Relaxed structures: Hf5NbCN5

In Hf5NbCN5, one Hf atom in 15 (site 4 of 5) was replaced by Ti, V or Zr. All runs used one cell of 36 atoms, in which the atoms and the lattice relaxed.

Ti substituting for Hf (site 4 of 5) in Hf5NbCN5 (P3m1), 1 in 15, relaxed in PBE:
{"group": "P31m", "cell": {"a": 5.556, "c": 15.68}, "sites": [["C", "3c", 0, 0.3288, 0.4208], ["Hf", "1a", 0, 0, 0.9982], ["Hf", "2b", "1/3", "2/3", 0.5041], ["Hf", "2b", "1/3", "2/3", 0.9991], ["Hf", "3c", 0, 0.3337, 0.1652], ["Hf", "3c", 0, 0.6635, 0.8286], ["Hf", "3c", 0, 0.6661, 0.3372], ["N", "1a", 0, 0, 0.2488], ["N", "1a", 0, 0, 0.7547], ["N", "2b", "1/3", "2/3", 0.248], ["N", "2b", "1/3", "2/3", 0.7471], ["N", "3c", 0, 0.3345, 0.9133], ["N", "3c", 0, 0.6666, 0.5866], ["N", "3c", 0, 0.6667, 0.0824], ["Nb", "3c", 0, 0.3124, 0.6674], ["Ti", "1a", 0, 0, 0.4972]]}

V substituting for Hf (site 4 of 5) in Hf5NbCN5 (P3m1), 1 in 15, relaxed in PBE:
{"group": "P31m", "cell": {"a": 5.554, "c": 15.661}, "sites": [["C", "3c", 0, 0.3281, 0.4213], ["Hf", "1a", 0, 0, 0.9985], ["Hf", "2b", "1/3", "2/3", 0.5045], ["Hf", "2b", "1/3", "2/3", 0.9992], ["Hf", "3c", 0, 0.3335, 0.1652], ["Hf", "3c", 0, 0.6643, 0.8291], ["Hf", "3c", 0, 0.6651, 0.3388], ["N", "1a", 0, 0, 0.25], ["N", "1a", 0, 0, 0.7555], ["N", "2b", "1/3", "2/3", 0.248], ["N", "2b", "1/3", "2/3", 0.746], ["N", "3c", 0, 0.3352, 0.9128], ["N", "3c", 0, 0.6608, 0.587], ["N", "3c", 0, 0.6665, 0.0831], ["Nb", "3c", 0, 0.301, 0.6649], ["V", "1a", 0, 0, 0.4941]]}

Zr substituting for Hf (site 4 of 5) in Hf5NbCN5 (P3m1), 1 in 15, relaxed in PBE:
{"group": "P31m", "cell": {"a": 5.579, "c": 15.715}, "sites": [["C", "3c", 0, 0.335, 0.4182], ["Hf", "1a", 0, 0, 0.9989], ["Hf", "2b", "1/3", "2/3", 0.5026], ["Hf", "2b", "1/3", "2/3", 0.999], ["Hf", "3c", 0, 0.3332, 0.1641], ["Hf", "3c", 0, 0.6668, 0.8288], ["Hf", "3c", 0, 0.6671, 0.3352], ["N", "1a", 0, 0, 0.2472], ["N", "1a", 0, 0, 0.7523], ["N", "2b", "1/3", "2/3", 0.247], ["N", "2b", "1/3", "2/3", 0.7508], ["N", "3c", 0, 0.3336, 0.9138], ["N", "3c", 0, 0.6609, 0.5885], ["N", "3c", 0, 0.6667, 0.0816], ["Nb", "3c", 0, 0.3295, 0.6695], ["Zr", "1a", 0, 0, 0.5037]]}
